Mo10B4AsP (I422)

Mo10B4AsP was derived from Mo5B2P (I4/mcm) by replacing 50% of the P by As in an ordered pattern.

We optimised the atoms and lattice with plane-wave r2SCAN, keeping the symmetry. For comparison we relaxed it with the hybrid HSE06, PBEsol and the machine-learned potential PET-OMat-S.

Computing times, on virtual CPUs of a shared AMD EPYC server
Method | k-points | One run
r2SCAN | 7×7×7 | 2.5 min on 1 CPU
PBEsol | 7×7×7 | 92 s on 1 CPU
r2SCAN+SOC | 7×7×7 | 5.7 min on 2 CPUs
HSE06 | 7×7×7 | 2.9 min on 16 CPUs
PET-OMat-S | n/a | under 1 s on 1 CPU
PBEsol+DMFT (w2dynamics) | 6×6×6 | not given
One run is the wall time to compute the 16-atom cell from scratch, at fixed geometry with those k-points, plus any analysis of its bands, orbitals and charges, which differs between methods. DMFT's k-points and times are for primitive cells, which can have fewer atoms, and one run covers its bands and all the iterations of its loop.

The formation energy's elemental references include orthorhombic P. HSE06 tends to make a metal's bands too wide and its moments too large, so a GGA is often nearer to measurement. The density of states is a broadened average over interpolated bands, and can be 20% or more from the value at the Fermi level itself.

data_Mo10B4AsP
_symmetry_space_group_name_H-M 'I422'
_symmetry_Int_Tables_number 97
_cell_length_a 6.014
_cell_length_b 6.014
_cell_length_c 11.14
_cell_angle_alpha 90
_cell_angle_beta 90
_cell_angle_gamma 90
loop_
_atom_site_label
_atom_site_fract_x
_atom_site_fract_y
_atom_site_fract_z
B1 0.3803 0.1197 0.25
As1 0 0 0
P1 0 0 0.5
Mo1 0 0 0.2502
Mo2 0.1682 0.3392 0.1116

At 0 K, PBEsol finds no imaginary vibration at the zone centre.

Property | r2SCAN | HSE06 | PBEsol | PET-OMat-S
Formation energy (eV/atom) | −0.371 | −0.386 | −0.415 | −0.349
Volume per atom (Å³) | 12.59 | 12.39 | 12.39 | 12.69
Bulk modulus (GPa) | 281 | n/a | 289 | 257
Density of states within 0.4 eV of E_F (states/eV per atom) | 0.63 | 0.52 | 0.66 | n/a
Shear modulus (GPa) | 123 | n/a | 123 | 105
Debye temperature from elasticity (K) | 525 | n/a | 523 | 486

It has no band gap in r2SCAN, and the states at the Fermi level are mainly Mo d. It has none in HSE06 either. Dynamical mean-field theory (PBEsol+DMFT in w2dynamics; U = 3.2 eV and J = 0.53 eV on Mo d; a static U of 2 eV on As p and 2 eV on P p) describes the paramagnet at 600 K. Such results depend on U and J, and some true Mott insulators stay metals. The paramagnet is a Fermi liquid. It has a mass enhancement of 1.1 and no large unscreened d moment.